Relaxed structures: Ga2Al3P3As2

Hydrostatic pressure was applied to Ga2Al3P3As2. The atoms and the lattice relaxed at each pressure.

Ga2Al3P3As2 (Imm2), at 1 GPa, relaxed in r2SCAN:
{"group": "Imm2", "cell": {"a": 3.908, "b": 19.54, "c": 5.526}, "sites": [["Al", "2a", 0, 0, 0.007], ["Al", "4d", 0, 0.3997, 0.9906], ["As", "4d", 0, 0.1014, 0.7507], ["Ga", "4d", 0, 0.2035, 0.006], ["P", "2b", 0, 0.5, 0.7499], ["P", "4d", 0, 0.2997, 0.7492]]}

Ga2Al3P3As2 (Imm2), at 1 GPa, relaxed in PBEsol:
{"group": "Imm2", "cell": {"a": 3.901, "b": 19.51, "c": 5.516}, "sites": [["Al", "2a", 0, 0, 0.9931], ["Al", "4d", 0, 0.3997, 0.0099], ["As", "4d", 0, 0.1017, 0.2488], ["Ga", "4d", 0, 0.2038, 0.9934], ["P", "2b", 0, 0.5, 0.2502], ["P", "4d", 0, 0.2996, 0.2512]]}

Ga2Al3P3As2 (Imm2), at 2 GPa, relaxed in r2SCAN:
{"group": "Imm2", "cell": {"a": 3.894, "b": 19.467, "c": 5.505}, "sites": [["Al", "2a", 0, 0, 0.993], ["Al", "4d", 0, 0.3997, 0.0095], ["As", "4d", 0, 0.1015, 0.2492], ["Ga", "4d", 0, 0.2035, 0.9939], ["P", "2b", 0, 0.5, 0.2501], ["P", "4d", 0, 0.2997, 0.2509]]}

Ga2Al3P3As2 (Imm2), at 2 GPa, relaxed in PBEsol:
{"group": "Imm2", "cell": {"a": 3.886, "b": 19.434, "c": 5.495}, "sites": [["Al", "2b", 0, 0.5, 0.9932], ["Al", "4d", 0, 0.1003, 0.0099], ["As", "4d", 0, 0.3982, 0.2487], ["Ga", "4d", 0, 0.2962, 0.9933], ["P", "2a", 0, 0, 0.2502], ["P", "4d", 0, 0.2004, 0.2513]]}

Ga2Al3P3As2 (Imm2), at 3 GPa, relaxed in r2SCAN:
{"group": "Imm2", "cell": {"a": 3.88, "b": 19.398, "c": 5.486}, "sites": [["Al", "2b", 0, 0.5, 0.9931], ["Al", "4d", 0, 0.1003, 0.0095], ["As", "4d", 0, 0.3985, 0.2491], ["Ga", "4d", 0, 0.2964, 0.9938], ["P", "2a", 0, 0, 0.2501], ["P", "4d", 0, 0.2003, 0.2509]]}

Ga2Al3P3As2 (Imm2), at 3 GPa, relaxed in PBEsol:
{"group": "Imm2", "cell": {"a": 3.872, "b": 19.363, "c": 5.475}, "sites": [["Al", "2a", 0, 0, 0.9933], ["Al", "4d", 0, 0.3997, 0.01], ["As", "4d", 0, 0.1018, 0.2487], ["Ga", "4d", 0, 0.2039, 0.9932], ["P", "2b", 0, 0.5, 0.2502], ["P", "4d", 0, 0.2997, 0.2514]]}
